Relaxed structures: HfSnS3Te

In HfSnS3Te, every Sn atom was replaced by Zr, Mo or Pb. Each began in the structure of HfSnS3Te, and the atoms and the lattice relaxed within its symmetry.

HfSnS3Te (P3m1), relaxed in vdW-DF2 (VASP):
{"group": "P3m1", "cell": {"a": 3.861, "c": 13.055}, "sites": [["Hf", "1c", "2/3", "1/3", 0.6144], ["S", "1a", 0, 0, 0.7216], ["S", "1b", "1/3", "2/3", 0.5088], ["S", "1c", "2/3", "1/3", 0.2653], ["Sn", "1a", 0, 0, 0.1512], ["Te", "1b", "1/3", "2/3", 0.9888]]}

HfZrS3Te (P3m1), relaxed in rVV10 (our DFT code):
{"group": "P3m1", "cell": {"a": 3.748, "c": 12.375}, "sites": [["Hf", "1c", "2/3", "1/3", 0.6158], ["S", "1a", 0, 0, 0.731], ["S", "1b", "1/3", "2/3", 0.5013], ["S", "1c", "2/3", "1/3", 0.2607], ["Te", "1b", "1/3", "2/3", 0.99], ["Zr", "1a", 0, 0, 0.1512]]}

HfZrS3Te (P3m1), relaxed in vdW-DF2 (VASP):
{"group": "P3m1", "cell": {"a": 3.839, "c": 12.79}, "sites": [["Hf", "1c", "2/3", "1/3", 0.6152], ["S", "1a", 0, 0, 0.725], ["S", "1b", "1/3", "2/3", 0.5059], ["S", "1c", "2/3", "1/3", 0.256], ["Te", "1b", "1/3", "2/3", 0.9961], ["Zr", "1a", 0, 0, 0.1518]]}

HfMoS3Te (P3m1), unstable to distortion according to a learned potential, relaxed in r2SCAN+rVV10 (our DFT code):
{"group": "P3m1", "cell": {"a": 3.513, "c": 12.415}, "sites": [["Hf", "1c", "2/3", "1/3", 0.6153], ["Mo", "1a", 0, 0, 0.1495], ["S", "1a", 0, 0, 0.7362], ["S", "1b", "1/3", "2/3", 0.4956], ["S", "1c", "2/3", "1/3", 0.2563], ["Te", "1b", "1/3", "2/3", 0.997]]}

HfMoS3Te (P3m1), unstable to distortion according to a learned potential, relaxed in rVV10 (our DFT code):
{"group": "P3m1", "cell": {"a": 3.558, "c": 12.396}, "sites": [["Hf", "1c", "2/3", "1/3", 0.6149], ["Mo", "1a", 0, 0, 0.1506], ["S", "1a", 0, 0, 0.7373], ["S", "1b", "1/3", "2/3", 0.4938], ["S", "1c", "2/3", "1/3", 0.2588], ["Te", "1b", "1/3", "2/3", 0.9945]]}

HfMoS3Te (P3m1), unstable to distortion according to a learned potential, relaxed in vdW-DF2 (VASP):
{"group": "P3m1", "cell": {"a": 3.661, "c": 12.817}, "sites": [["Hf", "1c", "2/3", "1/3", 0.6135], ["Mo", "1a", 0, 0, 0.1526], ["S", "1a", 0, 0, 0.7297], ["S", "1b", "1/3", "2/3", 0.4986], ["S", "1c", "2/3", "1/3", 0.2548], ["Te", "1b", "1/3", "2/3", 0.0009]]}

HfPbS3Te (P3m1), unstable to distortion according to a learned potential, relaxed in rVV10 (our DFT code):
{"group": "P3m1", "cell": {"a": 3.73, "c": 13.343}, "sites": [["Hf", "1c", "2/3", "1/3", 0.6115], ["Pb", "1a", 0, 0, 0.1663], ["S", "1a", 0, 0, 0.7192], ["S", "1b", "1/3", "2/3", 0.5053], ["S", "1c", "2/3", "1/3", 0.2863], ["Te", "1b", "1/3", "2/3", 0.9614]]}

HfPbS3Te (P3m1), unstable to distortion according to a learned potential, relaxed in vdW-DF2 (VASP):
{"group": "P3m1", "cell": {"a": 3.812, "c": 14.109}, "sites": [["Hf", "1c", "2/3", "1/3", 0.6089], ["Pb", "1a", 0, 0, 0.1749], ["S", "1a", 0, 0, 0.7096], ["S", "1b", "1/3", "2/3", 0.5096], ["S", "1c", "2/3", "1/3", 0.2882], ["Te", "1b", "1/3", "2/3", 0.9588]]}

HfPbS3Te (P3m1), held on the lattice of HfSnS3Te, relaxed in r2SCAN+rVV10 (our DFT code):
{"group": "P3m1", "cell": {"a": 3.743, "c": 12.418}, "sites": [["Hf", "1c", "2/3", "1/3", 0.6126], ["Pb", "1a", 0, 0, 0.1589], ["S", "1a", 0, 0, 0.7243], ["S", "1b", "1/3", "2/3", 0.503], ["S", "1c", "2/3", "1/3", 0.2827], ["Te", "1b", "1/3", "2/3", 0.9685]]}

HfPbS3Te (P3m1), held on the lattice of HfSnS3Te, relaxed in rVV10 (our DFT code):
{"group": "P3m1", "cell": {"a": 3.778, "c": 12.497}, "sites": [["Hf", "1c", "2/3", "1/3", 0.6108], ["Pb", "1a", 0, 0, 0.1645], ["S", "1a", 0, 0, 0.7232], ["S", "1b", "1/3", "2/3", 0.5012], ["S", "1c", "2/3", "1/3", 0.2902], ["Te", "1b", "1/3", "2/3", 0.9601]]}

HfPbS3Te (P3m1), held on the lattice of HfSnS3Te, relaxed in vdW-DF2 (VASP):
{"group": "P3m1", "cell": {"a": 3.859, "c": 13.068}, "sites": [["Hf", "1c", "2/3", "1/3", 0.6094], ["Pb", "1a", 0, 0, 0.17], ["S", "1a", 0, 0, 0.7158], ["S", "1b", "1/3", "2/3", 0.5055], ["S", "1c", "2/3", "1/3", 0.2903], ["Te", "1b", "1/3", "2/3", 0.959]]}
